Computed properties of ScCu4P2 (P42/mnm)

The starting structure is a calculated one from the Alexandria database (agm006028078).

VASP relaxed the cell in r2SCAN, with PBE PAW potentials (P, Sc_sv, Cu), a 500 eV cutoff, Gaussian smearing of 0.1 eV. A copy was also relaxed with the machine-learned potential PET-OMat-S.

Computing times, on virtual CPUs of a shared Intel Xeon server
Method | k-points | One run
r2SCAN (VASP) | 4×4×8 | not given
r2SCAN (GPAW) | 4×4×8 | 4 min on 8 CPUs
MGGAC (VASP) | 4×4×8 | not given
PET-OMat-S | n/a | under 1 s on 1 CPU
One run is the wall time to compute the 14-atom cell from scratch, at fixed geometry with those k-points, plus any analysis of its bands, orbitals and charges, which differs between methods.

The formation energy's elemental references include orthorhombic P. The density of states is a broadened average over interpolated bands, and can be 20% or more from the value at the Fermi level itself.

The crystal is tetragonal (P42/mnm). Its primitive cell in extended XYZ format, in Å:
14
Lattice="7.0882 0 0 0 7.0882 0 0 0 3.701" pbc="T T T"
P 2.062 2.062 0
P 5.027 5.027 0
P 1.482 5.606 1.85
P 5.606 1.482 1.85
Sc 0 0 0
Sc 3.544 3.544 1.85
Cu 1.172 4.152 0
Cu 5.916 2.937 0
Cu 6.481 4.716 1.85
Cu 0.607 2.372 1.85
Cu 4.716 6.481 1.85
Cu 2.372 0.607 1.85
Cu 2.937 5.916 0
Cu 4.152 1.172 0

At 0 K, PET-OMat-S finds no imaginary vibration in a supercell of 28 atoms.

Method | Formation energy (eV/atom) | Volume per atom (Å³) | Bulk modulus (GPa) | Density of states within 0.4 eV of E_F (states/eV per atom)
r2SCAN | −0.542 | 13.28 | n/a | 0.27
PET-OMat-S | −0.495 | 13.44 | 130 | n/a

It has no band gap in r2SCAN, and the states at the Fermi level are mainly Sc d and Cu d.